Relaxed structures: Ca2BiBr

A uniaxial stress strained Ca2BiBr along [0001]. Positive strain is tensile. Indices refer to the conventional cell of the ordered crystal (R-3m). The atoms and the rest of the lattice relaxed, so that the only stress is the imposed one.

Ca2BiBr (R-3m), relaxed in SOGGA11 (VASP):
{"group": "R-3m", "cell": {"a": 4.707, "c": 23.397}, "sites": [["Bi", "3a", 0, 0, 0], ["Br", "3b", 0, 0, 0.5], ["Ca", "6c", 0, 0, 0.2625]]}

Ca2BiBr (R-3m), relaxed in r2SCAN+SOC (our DFT code):
{"group": "R-3m", "cell": {"a": 4.613, "c": 21.426}, "sites": [["Bi", "3a", 0, 0, 0], ["Br", "3b", 0, 0, 0.5], ["Ca", "6c", 0, 0, 0.2583]]}

Ca2BiBr (R-3m), relaxed in LDA (CP2K):
{"group": "R-3m", "cell": {"a": 4.507, "c": 20.816}, "sites": [["Bi", "3a", 0, 0, 0], ["Br", "3b", 0, 0, 0.5], ["Ca", "6c", 0, 0, 0.257]]}

Ca2BiBr (R-3m), -1% uniaxial strain along [0001], relaxed in HSE06 (our DFT code):
{"group": "R-3m", "cell": {"a": 4.65, "c": 21.31}, "sites": [["Bi", "3a", 0, 0, 0], ["Br", "3b", 0, 0, 0.5], ["Ca", "6c", 0, 0, 0.2588]]}

Ca2BiBr (R-3m), -1% uniaxial strain along [0001], relaxed in PBEsol (our DFT code):
{"group": "R-3m", "cell": {"a": 4.583, "c": 20.769}, "sites": [["Bi", "3a", 0, 0, 0], ["Br", "3b", 0, 0, 0.5], ["Ca", "6c", 0, 0, 0.2566]]}

Ca2BiBr (R-3m), -1% uniaxial strain along [0001], relaxed in r2SCAN (our DFT code):
{"group": "R-3m", "cell": {"a": 4.632, "c": 21.206}, "sites": [["Bi", "3a", 0, 0, 0], ["Br", "3b", 0, 0, 0.5], ["Ca", "6c", 0, 0, 0.258]]}

Ca2BiBr (R-3m), -1% uniaxial strain along [0001], relaxed in r2SCAN+SOC (our DFT code):
{"group": "R-3m", "cell": {"a": 4.623, "c": 21.212}, "sites": [["Bi", "3a", 0, 0, 0], ["Br", "3b", 0, 0, 0.5], ["Ca", "6c", 0, 0, 0.258]]}

Ca2BiBr (R-3m), -1% uniaxial strain along [0001], relaxed in LDA (CP2K):
{"group": "R-3m", "cell": {"a": 4.519, "c": 20.608}, "sites": [["Bi", "3a", 0, 0, 0], ["Br", "3b", 0, 0, 0.5], ["Ca", "6c", 0, 0, 0.2568]]}

Ca2BiBr (R-3m), +1% uniaxial strain along [0001], relaxed in HSE06 (our DFT code):
{"group": "R-3m", "cell": {"a": 4.631, "c": 21.74}, "sites": [["Bi", "3a", 0, 0, 0], ["Br", "3b", 0, 0, 0.5], ["Ca", "6c", 0, 0, 0.2594]]}

Ca2BiBr (R-3m), +1% uniaxial strain along [0001], relaxed in PBEsol (our DFT code):
{"group": "R-3m", "cell": {"a": 4.56, "c": 21.189}, "sites": [["Bi", "3a", 0, 0, 0], ["Br", "3b", 0, 0, 0.5], ["Ca", "6c", 0, 0, 0.2572]]}

Ca2BiBr (R-3m), +1% uniaxial strain along [0001], relaxed in r2SCAN (our DFT code):
{"group": "R-3m", "cell": {"a": 4.611, "c": 21.634}, "sites": [["Bi", "3a", 0, 0, 0], ["Br", "3b", 0, 0, 0.5], ["Ca", "6c", 0, 0, 0.2586]]}

Ca2BiBr (R-3m), +1% uniaxial strain along [0001], relaxed in r2SCAN+SOC (our DFT code):
{"group": "R-3m", "cell": {"a": 4.603, "c": 21.641}, "sites": [["Bi", "3a", 0, 0, 0], ["Br", "3b", 0, 0, 0.5], ["Ca", "6c", 0, 0, 0.2586]]}

Ca2BiBr (R-3m), +1% uniaxial strain along [0001], relaxed in LDA (CP2K):
{"group": "R-3m", "cell": {"a": 4.496, "c": 21.025}, "sites": [["Bi", "3a", 0, 0, 0], ["Br", "3b", 0, 0, 0.5], ["Ca", "6c", 0, 0, 0.2573]]}

Ca2BiBr (R-3m), +2% uniaxial strain along [0001], relaxed in HSE06 (our DFT code):
{"group": "R-3m", "cell": {"a": 4.622, "c": 21.955}, "sites": [["Bi", "3a", 0, 0, 0], ["Br", "3b", 0, 0, 0.5], ["Ca", "6c", 0, 0, 0.2597]]}

Ca2BiBr (R-3m), +2% uniaxial strain along [0001], relaxed in PBEsol (our DFT code):
{"group": "R-3m", "cell": {"a": 4.55, "c": 21.399}, "sites": [["Bi", "3a", 0, 0, 0], ["Br", "3b", 0, 0, 0.5], ["Ca", "6c", 0, 0, 0.2575]]}

Ca2BiBr (R-3m), +2% uniaxial strain along [0001], relaxed in r2SCAN (our DFT code):
{"group": "R-3m", "cell": {"a": 4.602, "c": 21.849}, "sites": [["Bi", "3a", 0, 0, 0], ["Br", "3b", 0, 0, 0.5], ["Ca", "6c", 0, 0, 0.2589]]}

Ca2BiBr (R-3m), +2% uniaxial strain along [0001], relaxed in SOGGA11 (VASP):
{"group": "R-3m", "cell": {"a": 4.695, "c": 23.867}, "sites": [["Bi", "3a", 0, 0, 0], ["Br", "3b", 0, 0, 0.5], ["Ca", "6c", 0, 0, 0.2631]]}

Ca2BiBr (R-3m), +2% uniaxial strain along [0001], relaxed in r2SCAN+SOC (our DFT code):
{"group": "R-3m", "cell": {"a": 4.593, "c": 21.855}, "sites": [["Bi", "3a", 0, 0, 0], ["Br", "3b", 0, 0, 0.5], ["Ca", "6c", 0, 0, 0.2589]]}

Ca2BiBr (R-3m), +2% uniaxial strain along [0001], relaxed in LDA (CP2K):
{"group": "R-3m", "cell": {"a": 4.486, "c": 21.233}, "sites": [["Bi", "3a", 0, 0, 0], ["Br", "3b", 0, 0, 0.5], ["Ca", "6c", 0, 0, 0.2575]]}

Ca2BiBr (R-3m), +2% uniaxial strain along [0001], other dimensions held, relaxed in HSE06 (our DFT code):
{"group": "R-3m", "cell": {"a": 4.64, "c": 21.955}, "sites": [["Bi", "3a", 0, 0, 0], ["Br", "3b", 0, 0, 0.5], ["Ca", "6c", 0, 0, 0.2599]]}

Ca2BiBr (R-3m), +2% uniaxial strain along [0001], other dimensions held, relaxed in PBEsol (our DFT code):
{"group": "R-3m", "cell": {"a": 4.571, "c": 21.399}, "sites": [["Bi", "3a", 0, 0, 0], ["Br", "3b", 0, 0, 0.5], ["Ca", "6c", 0, 0, 0.2577]]}

Ca2BiBr (R-3m), +2% uniaxial strain along [0001], other dimensions held, relaxed in r2SCAN (our DFT code):
{"group": "R-3m", "cell": {"a": 4.621, "c": 21.849}, "sites": [["Bi", "3a", 0, 0, 0], ["Br", "3b", 0, 0, 0.5], ["Ca", "6c", 0, 0, 0.2591]]}

Ca2BiBr (R-3m), +2% uniaxial strain along [0001], other dimensions held, relaxed in r2SCAN+SOC (our DFT code):
{"group": "R-3m", "cell": {"a": 4.613, "c": 21.855}, "sites": [["Bi", "3a", 0, 0, 0], ["Br", "3b", 0, 0, 0.5], ["Ca", "6c", 0, 0, 0.2592]]}

Ca2BiBr (R-3m), +2% uniaxial strain along [0001], other dimensions held, relaxed in LDA (CP2K):
{"group": "R-3m", "cell": {"a": 4.507, "c": 21.233}, "sites": [["Bi", "3a", 0, 0, 0], ["Br", "3b", 0, 0, 0.5], ["Ca", "6c", 0, 0, 0.2578]]}
